MgTa2C (R-3m)

MgTa2C was derived from MgTi2C (R-3m) by replacing Ti by Ta.

r2SCAN: meta-GGA DFT (our DFT code), gave the structure
HSE06: hybrid DFT (our DFT code), relaxed for itself

Computing times, on virtual CPUs of a shared AMD EPYC server
Method | k-points | One run
r2SCAN (our DFT code) | 13×13×13 | 50 s on 1 CPU
MS0 (VASP) | 13×13×13 | not given
r2SCAN+SOC (our DFT code) | 13×13×13 | 74 s on 1 CPU
HSEsol (our DFT code) | 11×11×11 | 24 s on 8 CPUs
HSE06 (our DFT code) | 11×11×11 | 26 s on 8 CPUs
One run is the wall time to compute the 4-atom cell from scratch, at fixed geometry with those k-points, plus any analysis of its bands, orbitals and charges, which differs between methods.

The formation energy's elemental references include diamond-cubic C. The plasma energy is the unscreened one, from the bands' slopes on the Fermi surface, which was sampled on a fine grid of its own, and not on the k-mesh. It is not the plasmon's energy, which is shifted by transitions between bands. Among metals that have been measured, Drude fits to optical data mostly come within 10% of such values for simple and noble metals. They are up to about 40% lower for transition metals and their compounds, and lower still for strongly correlated ones. The mean over directions is a root mean square. Spin-orbit coupling can matter with Ta: in tests on metals with 5d elements, it lowered the plasma energy by 5% typically and 17% at most. The resistivity is only the part that phonons cause in a perfect, ordered crystal, by the Boltzmann equation with harmonic phonons and no thermal expansion. In tests, half of 74 compounds measured 1.1 to 2 times r2SCAN's value, or 1.2 to 2.1 times PBEsol's, in part from their defects. A quarter measured more, carbides often several times as much, and a few about a third less than was computed. Spin-orbit coupling is left out, and can matter with Ta: in tests with Ta, W, Re, Ir and Pt, leaving it out put the resistivity 4 to 36% low. The mean over directions is the inverse of the mean conductivity, and is near a polycrystal's value. HSE06 tends to make a metal's bands too wide and its moments too large, so a GGA is often nearer to measurement.

data_MgTa2C
_symmetry_space_group_name_H-M 'R-3m'
_symmetry_Int_Tables_number 166
_cell_length_a 3.102
_cell_length_b 3.102
_cell_length_c 22.598
_cell_angle_alpha 90
_cell_angle_beta 90
_cell_angle_gamma 120
loop_
_atom_site_label
_atom_site_fract_x
_atom_site_fract_y
_atom_site_fract_z
C1 0 0 0.5
Mg1 0 0 0
Ta1 0 0 0.2209

Property | Method and value
Formation energy (eV/atom) | r2SCAN gives −0.339, HSE06 gives −0.374
Volume per atom (Å³) | r2SCAN gives 15.69, HSE06 gives 15.63
Resistivity from phonons at 300 K (mean over directions), in μΩ cm | r2SCAN gives 32.6
Drude plasma energy (mean over directions), in eV | r2SCAN gives 2.93

It has no band gap in r2SCAN, and the states at the Fermi level are mainly Ta d. It has none in HSEsol or HSE06 either.

At 0 K, r2SCAN finds no imaginary vibration in a supercell of 500 atoms.